Relaxed structures: AlB2P3

One point defect at a time was put into AlB2P3: P-on-B antisite (site 2 of 2); B-on-P antisite (next to 4 B); Al vacancy. The perfect cell has 24 atoms. Its lattice was held, and the atoms relaxed.

A neutral P-on-B antisite (site 2 of 2) in AlB2P3 (P3m1), 24-atom cell, relaxed in PBE (GPAW):
{"group": "P3m1", "cell": {"a": 6.833, "c": 8.653}, "sites": [["Al", "1b", "1/3", "2/3", 0.002], ["Al", "3d", 0.348, 0.174, 0.0088], ["B", "1c", "2/3", "1/3", 0.3547], ["B", "3d", 0.168, 0.336, 0.3489], ["B", "3d", 0.5004, 0.0007, 0.6517], ["P", "1a", 0, 0, 0.6504], ["P", "1a", 0, 0, 0.9035], ["P", "1b", "1/3", "2/3", 0.2753], ["P", "1c", "2/3", "1/3", 0.5804], ["P", "3d", 0.0015, 0.5008, 0.8776], ["P", "3d", 0.1847, 0.3695, 0.5745], ["P", "3d", 0.3348, 0.1674, 0.2831]]}

A neutral B-on-P antisite (next to 4 B) in AlB2P3 (P3m1), 24-atom cell, relaxed in PBE (GPAW):
{"group": "P3m1", "cell": {"a": 6.833, "c": 8.653}, "sites": [["Al", "1c", "2/3", "1/3", 0.0035], ["Al", "3d", 0.166, 0.3321, 0.0106], ["B", "1a", 0, 0, 0.3703], ["B", "1a", 0, 0, 0.5786], ["B", "1b", "1/3", "2/3", 0.6496], ["B", "3d", 0.0016, 0.5008, 0.3529], ["B", "3d", 0.312, 0.156, 0.6432], ["P", "1b", "1/3", "2/3", 0.8794], ["P", "1c", "2/3", "1/3", 0.2816], ["P", "3d", 0.1647, 0.3293, 0.2865], ["P", "3d", 0.3284, 0.1642, 0.8711], ["P", "3d", 0.5003, 0.0007, 0.5813]]}

A neutral Al vacancy in AlB2P3 (P3m1), 24-atom cell, relaxed in PBE (GPAW):
{"group": "P3m1", "cell": {"a": 6.833, "c": 8.653}, "sites": [["Al", "3d", 0.3464, 0.1732, 0.0021], ["B", "1a", 0, 0, 0.6514], ["B", "1c", "2/3", "1/3", 0.3577], ["B", "3d", 0.0062, 0.5031, 0.6563], ["B", "3d", 0.1694, 0.3389, 0.3484], ["P", "1a", 0, 0, 0.8804], ["P", "1b", "1/3", "2/3", 0.2713], ["P", "1c", "2/3", "1/3", 0.5906], ["P", "3d", 0.0628, 0.5314, 0.8835], ["P", "3d", 0.167, 0.3339, 0.5774], ["P", "3d", 0.3348, 0.1674, 0.2806]]}
